Relaxed structures: NiSi

The amount of Cu in NiSi was varied, by putting it in place of one Ni atom in cells of 32, 16 and 8 atoms. In each cell the atoms and the lattice relaxed.

Cu substituting for Ni in NiSi (P213), 6.25% Cu, relaxed in r2SCAN (VASP):
{"group": "R3", "cell": {"a": 12.654, "c": 7.779}, "sites": [["Cu", "3a", 0, 0, 0.0983], ["Ni", "9b", 0.0007, 0.4997, 0.1024], ["Ni", "9b", 0.0162, 0.1344, 0.6315], ["Ni", "9b", 0.0164, 0.6326, 0.6345], ["Ni", "9b", 0.0346, 0.2139, 0.9667], ["Ni", "9b", 0.1836, 0.4672, 0.9666], ["Si", "3a", 0, 0, 0.406], ["Si", "9b", 0.0495, 0.3511, 0.1989], ["Si", "9b", 0.0528, 0.8501, 0.2022], ["Si", "9b", 0.1373, 0.1185, 0.8586], ["Si", "9b", 0.1476, 0.6991, 0.1998], ["Si", "9b", 0.1674, 0.3354, 0.7373]]}

Cu substituting for Ni in NiSi (P213), 6.25% Cu, relaxed in PBEsol (VASP):
{"group": "R3", "cell": {"a": 12.664, "c": 7.785}, "sites": [["Cu", "3a", 0, 0, 0.098], ["Ni", "9b", 0.0006, 0.4998, 0.1018], ["Ni", "9b", 0.0165, 0.1346, 0.6318], ["Ni", "9b", 0.0167, 0.6328, 0.6345], ["Ni", "9b", 0.0345, 0.2143, 0.9668], ["Ni", "9b", 0.1838, 0.4672, 0.9668], ["Si", "3a", 0, 0, 0.4065], ["Si", "9b", 0.0498, 0.3514, 0.1987], ["Si", "9b", 0.0527, 0.8504, 0.2019], ["Si", "9b", 0.1373, 0.118, 0.859], ["Si", "9b", 0.1473, 0.6989, 0.1995], ["Si", "9b", 0.1674, 0.3354, 0.7376]]}

Cu substituting for Ni in NiSi (P213), 12.5% Cu, relaxed in r2SCAN (VASP):
{"group": "R3", "cell": {"a": 6.34, "c": 15.649}, "sites": [["Cu", "3a", 0, 0, 0.0755], ["Ni", "3a", 0, 0, 0.5729], ["Ni", "9b", 0.0917, 0.4028, 0.4733], ["Ni", "9b", 0.1029, 0.397, 0.9767], ["Si", "3a", 0, 0, 0.4234], ["Si", "3a", 0, 0, 0.9208], ["Si", "9b", 0.0318, 0.7714, 0.6904], ["Si", "9b", 0.038, 0.7628, 0.1954]]}

Cu substituting for Ni in NiSi (P213), 12.5% Cu, relaxed in PBEsol (VASP):
{"group": "R3", "cell": {"a": 6.343, "c": 15.667}, "sites": [["Cu", "3a", 0, 0, 0.0758], ["Ni", "3a", 0, 0, 0.5734], ["Ni", "9b", 0.0925, 0.4023, 0.4732], ["Ni", "9b", 0.1031, 0.3969, 0.9766], ["Si", "3a", 0, 0, 0.4233], ["Si", "3a", 0, 0, 0.9206], ["Si", "9b", 0.0326, 0.7712, 0.6906], ["Si", "9b", 0.0388, 0.7638, 0.1953]]}

Cu substituting for Ni in NiSi (P213), 25% Cu, relaxed in r2SCAN (VASP):
{"group": "R3", "cell": {"a": 6.333, "c": 7.991}, "sites": [["Cu", "3a", 0, 0, 0.8515], ["Ni", "9b", 0.097, 0.6972, 0.0507], ["Si", "3a", 0, 0, 0.1576], ["Si", "9b", 0.0326, 0.2659, 0.613]]}

Cu substituting for Ni in NiSi (P213), 25% Cu, relaxed in PBEsol (VASP):
{"group": "R3", "cell": {"a": 6.333, "c": 8.004}, "sites": [["Cu", "3a", 0, 0, 0.85], ["Ni", "9b", 0.0974, 0.6976, 0.0512], ["Si", "3a", 0, 0, 0.1578], ["Si", "9b", 0.0336, 0.267, 0.6129]]}
